Relaxed structures: Pt2NiZn

In Pt2NiZn, the spins of the Ni atoms were started parallel, alternating in sign from one plane of Ni to the next, or absent. Indices refer to the conventional cell of the ordered crystal (Pmmm). On the tetragonal axes of the simpler crystal in which Ni and Zn aren't told apart, (001) is of the type {100}, (010) is of the type {001} and (100) is of the type {100}. The atoms, the lattice and the sizes of the moments relaxed in each state.

Pt2NiZn (Pmmm), spins ferromagnetic, relaxed in r2SCAN (VASP):
{"group": "Pmmm", "cell": {"a": 2.8, "b": 3.531, "c": 5.552}, "sites": [["Ni", "1f", 0.5, 0.5, 0], ["Pt", "2q", 0, 0, 0.2454], ["Zn", "1h", 0.5, 0.5, 0.5]]}

Pt2NiZn (Pmmm), spins ferromagnetic, relaxed in PBEsol (VASP):
{"group": "Pmmm", "cell": {"a": 2.754, "b": 3.547, "c": 5.5}, "sites": [["Ni", "1f", 0.5, 0.5, 0], ["Pt", "2q", 0, 0, 0.2446], ["Zn", "1h", 0.5, 0.5, 0.5]]}

Pt2NiZn (Pmmm), spins ferromagnetic, relaxed in r2SCAN-L (VASP):
{"group": "Pmmm", "cell": {"a": 2.813, "b": 3.561, "c": 5.59}, "sites": [["Ni", "1f", 0.5, 0.5, 0], ["Pt", "2q", 0, 0, 0.2452], ["Zn", "1h", 0.5, 0.5, 0.5]]}

Pt2NiZn (Pmmm), spins alternating (001) planes, relaxed in r2SCAN (VASP):
{"group": "Pmmm", "cell": {"a": 2.8, "b": 3.517, "c": 5.574}, "sites": [["Ni", "1f", 0.5, 0.5, 0], ["Pt", "2q", 0, 0, 0.2446], ["Zn", "1h", 0.5, 0.5, 0.5]]}

Pt2NiZn (Pmmm), spins alternating (001) planes, relaxed in PBEsol (VASP):
{"group": "Pmmm", "cell": {"a": 2.752, "b": 3.546, "c": 5.505}, "sites": [["Ni", "1f", 0.5, 0.5, 0], ["Pt", "2q", 0, 0, 0.2443], ["Zn", "1h", 0.5, 0.5, 0.5]]}

Pt2NiZn (Pmmm), spins alternating (010) planes, relaxed in r2SCAN (VASP):
{"group": "Pmmm", "cell": {"a": 2.782, "b": 3.556, "c": 5.551}, "sites": [["Ni", "1f", 0.5, 0.5, 0], ["Pt", "2q", 0, 0, 0.2465], ["Zn", "1h", 0.5, 0.5, 0.5]]}

Pt2NiZn (Pmmm), spins alternating (010) planes, relaxed in PBEsol (VASP):
{"group": "Pmmm", "cell": {"a": 2.745, "b": 3.558, "c": 5.5}, "sites": [["Ni", "1f", 0.5, 0.5, 0], ["Pt", "2q", 0, 0, 0.2452], ["Zn", "1h", 0.5, 0.5, 0.5]]}

Pt2NiZn (Pmmm), spins alternating (100) planes, relaxed in r2SCAN (VASP):
{"group": "Pmmm", "cell": {"a": 2.795, "b": 3.527, "c": 5.569}, "sites": [["Ni", "1f", 0.5, 0.5, 0], ["Pt", "2q", 0, 0, 0.2463], ["Zn", "1h", 0.5, 0.5, 0.5]]}

Pt2NiZn (Pmmm), spins alternating (100) planes, relaxed in PBEsol (VASP):
{"group": "Pmmm", "cell": {"a": 2.746, "b": 3.558, "c": 5.491}, "sites": [["Ni", "1f", 0.5, 0.5, 0], ["Pt", "2q", 0, 0, 0.2447], ["Zn", "1h", 0.5, 0.5, 0.5]]}

Pt2NiZn (Pmmm), no spin, relaxed in r2SCAN (VASP):
{"group": "Pmmm", "cell": {"a": 2.767, "b": 3.567, "c": 5.524}, "sites": [["Ni", "1f", 0.5, 0.5, 0], ["Pt", "2q", 0, 0, 0.2446], ["Zn", "1h", 0.5, 0.5, 0.5]]}

Pt2NiZn (Pmmm), no spin, relaxed in PBEsol (VASP):
{"group": "Pmmm", "cell": {"a": 2.745, "b": 3.562, "c": 5.486}, "sites": [["Ni", "1f", 0.5, 0.5, 0], ["Pt", "2q", 0, 0, 0.2446], ["Zn", "1h", 0.5, 0.5, 0.5]]}

Pt2NiZn (Pmmm), no spin, relaxed in mBEEF (VASP):
{"group": "Pmmm", "cell": {"a": 2.734, "b": 3.552, "c": 5.466}, "sites": [["Ni", "1f", 0.5, 0.5, 0], ["Pt", "2q", 0, 0, 0.243], ["Zn", "1h", 0.5, 0.5, 0.5]]}

Pt2NiZn (Pmmm), no spin, relaxed in r2SCAN-L (VASP):
{"group": "Pmmm", "cell": {"a": 2.788, "b": 3.588, "c": 5.571}, "sites": [["Ni", "1f", 0.5, 0.5, 0], ["Pt", "2q", 0, 0, 0.2448], ["Zn", "1h", 0.5, 0.5, 0.5]]}
